Relaxed structures: MgCdS2

One point defect at a time was put into MgCdS2: Mg vacancy; S vacancy. The perfect cell has 28 atoms. Its lattice was held, and the atoms relaxed.

MgCdS2 (R-3m), relaxed in r2SCAN (VASP):
{"group": "R-3m", "cell": {"a": 3.772, "c": 18.501}, "sites": [["Cd", "3b", 0, 0, 0.5], ["Mg", "3a", 0, 0, 0], ["S", "6c", 0, 0, 0.2545]]}

A neutral Mg vacancy in MgCdS2 (R-3m), 28-atom cell, relaxed in r2SCAN (VASP):
{"group": "R-3", "cell": {"a": 9.979, "c": 18.501}, "sites": [["Cd", "3b", 0, 0, 0.5], ["Cd", "18f", 0.0477, 0.8129, 0.1639], ["Mg", "18f", 0.0499, 0.8079, 0.667], ["S", "6c", 0, 0, 0.2553], ["S", "18f", 0.0449, 0.8093, 0.4107], ["S", "18f", 0.0466, 0.7966, 0.9168]]}

A neutral Mg vacancy in MgCdS2 (R-3m), 28-atom cell, relaxed in PBE (Quantum ESPRESSO):
{"group": "R-3", "cell": {"a": 10.055, "c": 18.62}, "sites": [["Cd", "3b", 0, 0, 0.5], ["Cd", "18f", 0.0479, 0.2349, 0.1636], ["Mg", "18f", 0.0494, 0.2415, 0.6672], ["S", "6c", 0, 0, 0.2551], ["S", "18f", 0.0438, 0.2347, 0.4102], ["S", "18f", 0.0458, 0.2515, 0.9161]]}

A neutral S vacancy in MgCdS2 (R-3m), 28-atom cell, relaxed in r2SCAN (VASP):
{"group": "R3", "cell": {"a": 9.979, "c": 18.501}, "sites": [["Cd", "3a", 0, 0, 0.2085], ["Cd", "9b", 0.0374, 0.8524, 0.9033], ["Cd", "9b", 0.1474, 0.4251, 0.2091], ["Mg", "3a", 0, 0, 0.7144], ["Mg", "9b", 0.0439, 0.8042, 0.3791], ["Mg", "9b", 0.1268, 0.4036, 0.7222], ["S", "3a", 0, 0, 0.4553], ["S", "9b", 0.0532, 0.8119, 0.6316], ["S", "9b", 0.0532, 0.8205, 0.1169], ["S", "9b", 0.1418, 0.4246, 0.9632], ["S", "9b", 0.1554, 0.4267, 0.4588]]}

A neutral S vacancy in MgCdS2 (R-3m), 28-atom cell, relaxed in PBE (Quantum ESPRESSO):
{"group": "R3", "cell": {"a": 10.055, "c": 18.62}, "sites": [["Cd", "3a", 0, 0, 0.6491], ["Cd", "9b", 0.0557, 0.2418, 0.3151], ["Cd", "9b", 0.1845, 0.148, 0.9521], ["Mg", "3a", 0, 0, 0.1419], ["Mg", "9b", 0.0578, 0.2648, 0.8013], ["Mg", "9b", 0.1373, 0.7103, 0.1447], ["S", "3a", 0, 0, 0.4021], ["S", "9b", 0.0508, 0.2419, 0.5612], ["S", "9b", 0.0641, 0.2405, 0.065], ["S", "9b", 0.1458, 0.7198, 0.8922], ["S", "9b", 0.1559, 0.7218, 0.4079]]}
